Relaxed structures: Ge4SnSSe4

In Ge4SnSSe4, every Sn atom was replaced by Mg or Cu. Each began in the structure of Ge4SnSSe4, and the atoms and the lattice relaxed within its symmetry.

Ge4SnSSe4 (R3m), relaxed in SOGGA11 (VASP):
{"group": "R3m", "cell": {"a": 3.908, "c": 48.09}, "sites": [["Ge", "3a", 0, 0, 0.1999], ["Ge", "3a", 0, 0, 0.4022], ["Ge", "3a", 0, 0, 0.5987], ["Ge", "3a", 0, 0, 0.801], ["S", "3a", 0, 0, 0.2956], ["Se", "3a", 0, 0, 0.1019], ["Se", "3a", 0, 0, 0.5007], ["Se", "3a", 0, 0, 0.703], ["Se", "3a", 0, 0, 0.8996], ["Sn", "3a", 0, 0, 0.9974]]}

Ge4SnSSe4 (R3m), relaxed in HISS (our DFT code) (doubtful: it relaxed to a cell whose proportions differ from the given one's by over 8%):
{"group": "R3m", "cell": {"a": 3.881, "c": 56.163}, "sites": [["Ge", "3a", 0, 0, 0.2034], ["Ge", "3a", 0, 0, 0.4062], ["Ge", "3a", 0, 0, 0.6019], ["Ge", "3a", 0, 0, 0.8049], ["S", "3a", 0, 0, 0.6989], ["Se", "3a", 0, 0, 0.0966], ["Se", "3a", 0, 0, 0.2921], ["Se", "3a", 0, 0, 0.4951], ["Se", "3a", 0, 0, 0.8937], ["Sn", "3a", 0, 0, 0.0072]]}

Ge4MgSSe4 (R3m), unstable to distortion according to a learned potential, relaxed in SOGGA11 (VASP):
{"group": "R3m", "cell": {"a": 3.869, "c": 47.069}, "sites": [["Ge", "3a", 0, 0, 0.2009], ["Ge", "3a", 0, 0, 0.3989], ["Ge", "3a", 0, 0, 0.602], ["Ge", "3a", 0, 0, 0.7998], ["Mg", "3a", 0, 0, 0.9971], ["S", "3a", 0, 0, 0.301], ["Se", "3a", 0, 0, 0.0995], ["Se", "3a", 0, 0, 0.5007], ["Se", "3a", 0, 0, 0.6981], ["Se", "3a", 0, 0, 0.9019]]}

Ge4MgSSe4 (R3m), unstable to distortion according to a learned potential, relaxed in r2SCAN (our DFT code):
{"group": "R3m", "cell": {"a": 3.927, "c": 51.016}, "sites": [["Ge", "3a", 0, 0, 0.2037], ["Ge", "3a", 0, 0, 0.4015], ["Ge", "3a", 0, 0, 0.6042], ["Ge", "3a", 0, 0, 0.8029], ["Mg", "3a", 0, 0, 0.008], ["S", "3a", 0, 0, 0.6925], ["Se", "3a", 0, 0, 0.0954], ["Se", "3a", 0, 0, 0.298], ["Se", "3a", 0, 0, 0.4965], ["Se", "3a", 0, 0, 0.8973]]}

Ge4MgSSe4 (R3m), unstable to distortion according to a learned potential, relaxed in HSE06 (our DFT code):
{"group": "R3m", "cell": {"a": 3.925, "c": 50.289}, "sites": [["Ge", "3a", 0, 0, 0.1976], ["Ge", "3a", 0, 0, 0.396], ["Ge", "3a", 0, 0, 0.5991], ["Ge", "3a", 0, 0, 0.7966], ["Mg", "3a", 0, 0, 0.9925], ["S", "3a", 0, 0, 0.3067], ["Se", "3a", 0, 0, 0.1023], ["Se", "3a", 0, 0, 0.5032], ["Se", "3a", 0, 0, 0.7014], ["Se", "3a", 0, 0, 0.9045]]}

Ge4MgSSe4 (R3m), unstable to distortion according to a learned potential, relaxed in HISS (our DFT code) (doubtful: it relaxed to a cell whose proportions differ from the given one's by over 8%):
{"group": "R3m", "cell": {"a": 3.909, "c": 51.8}, "sites": [["Ge", "3a", 0, 0, 0.204], ["Ge", "3a", 0, 0, 0.4019], ["Ge", "3a", 0, 0, 0.6045], ["Ge", "3a", 0, 0, 0.8033], ["Mg", "3a", 0, 0, 0.009], ["S", "3a", 0, 0, 0.6923], ["Se", "3a", 0, 0, 0.095], ["Se", "3a", 0, 0, 0.2974], ["Se", "3a", 0, 0, 0.496], ["Se", "3a", 0, 0, 0.8967]]}

Ge4CuSSe4 (R3m), relaxed in r2SCAN (our DFT code) (doubtful: it relaxed to a cell whose proportions differ from the given one's by over 8%):
{"group": "R3m", "cell": {"a": 3.786, "c": 55.709}, "sites": [["Cu", "3a", 0, 0, 0.979], ["Ge", "3a", 0, 0, 0.2], ["Ge", "3a", 0, 0, 0.3918], ["Ge", "3a", 0, 0, 0.6006], ["Ge", "3a", 0, 0, 0.7969], ["S", "3a", 0, 0, 0.3086], ["Se", "3a", 0, 0, 0.1057], ["Se", "3a", 0, 0, 0.5084], ["Se", "3a", 0, 0, 0.7009], ["Se", "3a", 0, 0, 0.9081]]}

Ge4CuSSe4 (R3m), relaxed in HSE06 (our DFT code):
{"group": "R3m", "cell": {"a": 3.804, "c": 54.254}, "sites": [["Cu", "3a", 0, 0, 0.9769], ["Ge", "3a", 0, 0, 0.2001], ["Ge", "3a", 0, 0, 0.3952], ["Ge", "3a", 0, 0, 0.6002], ["Ge", "3a", 0, 0, 0.7986], ["S", "3a", 0, 0, 0.305], ["Se", "3a", 0, 0, 0.1065], ["Se", "3a", 0, 0, 0.5074], ["Se", "3a", 0, 0, 0.7038], ["Se", "3a", 0, 0, 0.9065]]}
